Cd3ZnSe4 (P21)

The starting structure is that of CdSe (P6_3mc), with 1/4 of the Cd replaced by Zn in one ordered arrangement.

VASP relaxed the cell in r2SCAN, with PBE PAW potentials (Zn, Se, Cd), a 450 eV cutoff, Gaussian smearing of 0.02 eV. That geometry also served for the hybrid HSE06@PBE (GPAW). A copy was also relaxed with PBEsol (VASP).

Computing times, on virtual CPUs of a shared server
Method | k-points | One run
r2SCAN (VASP) | 3×4×3 | not given
r2SCAN (GPAW) | 3×4×3 | 22 min on 8 CPUs
PBEsol (VASP) | 3×4×3 | not given
r2SCAN+D4 (VASP) | 3×4×3 | not given
HSE06@PBE (GPAW) | 2×2×2 | 6.9 min on 4 CPUs
One run is the wall time to compute the 16-atom cell from scratch, at fixed geometry with those k-points, plus any analysis of its bands, orbitals and charges, which differs between methods.

The crystal is monoclinic (P21). Its primitive cell in POSCAR format:
Cd3ZnSe4
1.0
-0.0038 7.3768 0
0 0 -6.9321
-8.5178 -0.0001 0
Zn Se Cd
2 8 6
Direct
0.9202 0.4997 0.3801
0.0798 0.9997 0.6199
0.9281 0.1151 0.861
0.5791 0.6192 0.8733
0.4209 0.1192 0.1267
0.0719 0.6151 0.139
0.9265 0.1429 0.3896
0.6062 0.6178 0.3772
0.3938 0.1178 0.6228
0.0735 0.6429 0.6104
0.9201 0.4995 0.8698
0.5845 0.0015 0.8683
0.4155 0.5015 0.1317
0.0799 0.9995 0.1302
0.592 0.0008 0.3814
0.408 0.5008 0.6186

Property | Method and value
Band gap (eV) | r2SCAN gives 1.21, HSE06@PBE gives 1.54, PBEsol gives 0.65
Formation energy (eV/atom) | r2SCAN gives −0.769, PBEsol gives −0.579
Volume per atom (Å³) | r2SCAN gives 27.22, PBEsol gives 26.64
Harmonic-mean electron mass (m_e) | r2SCAN gives 0.104, PBEsol gives 0.063
Harmonic-mean hole mass (m_e) | r2SCAN gives 0.28, PBEsol gives 0.18

In r2SCAN the gap is direct; the valence edge is mainly Se p; the conduction edge is mainly Cd s and Se s.

At 0 K, the machine-learned potential PET-OMAD-S+D3(BJ) finds no imaginary vibration in a supercell of 32 atoms.